Crystal record: Hg4AgPd4 (I4/mmm)

Hg4AgPd4 was built from Au4Ag5 (I4/mmm) by replacing Au by Hg, then replacing 80% of the Ag by Pd in an ordered pattern.

Method
We optimised the atoms and lattice with plane-wave r2SCAN in VASP, keeping the symmetry. For comparison we relaxed it with PBEsol (VASP) and the machine-learned potential MACE-MPA-0.

Computing times, on virtual CPUs of a shared Intel Xeon server
Method | k-points | One run
r2SCAN (VASP) | 9×9×9 | not given
r2SCAN (GPAW) | 9×9×9 | 16 min on 8 CPUs
PBEsol (VASP) | 9×9×9 | not given
OFR2 (VASP) | 9×9×9 | not given
MACE-MPA-0 | n/a | under 1 s on 1 CPU
One run is the wall time to compute the 9-atom cell from scratch, at fixed geometry with those k-points, plus any analysis of its bands, orbitals and charges, which differs between methods.

The density of states is a broadened average over interpolated bands, and can be 20% or more from the value at the Fermi level itself.

Structure
data_Hg4AgPd4
_symmetry_space_group_name_H-M 'I4/mmm'
_symmetry_Int_Tables_number 139
_cell_length_a 8.851
_cell_length_b 8.851
_cell_length_c 4.118
_cell_angle_alpha 90
_cell_angle_beta 90
_cell_angle_gamma 90
loop_
_atom_site_label
_atom_site_fract_x
_atom_site_fract_y
_atom_site_fract_z
Ag1 0 0 0
Pd1 0.3337 0.3337 0
Hg1 0 0.3159 0

Stability
At 0 K, MACE-MPA-0 finds no imaginary vibration in a supercell of 72 atoms.

Properties
Property | r2SCAN | PBEsol | MACE-MPA-0
Formation energy (eV/atom) | −0.115 | −0.138 | −0.092
Volume per atom (Å³) | 17.92 | 17.25 | 18.40
Bulk modulus (GPa) | n/a | n/a | 90
Density of states within 0.4 eV of E_F (states/eV per atom) | 0.29 | 0.31 | n/a

It has no band gap in r2SCAN.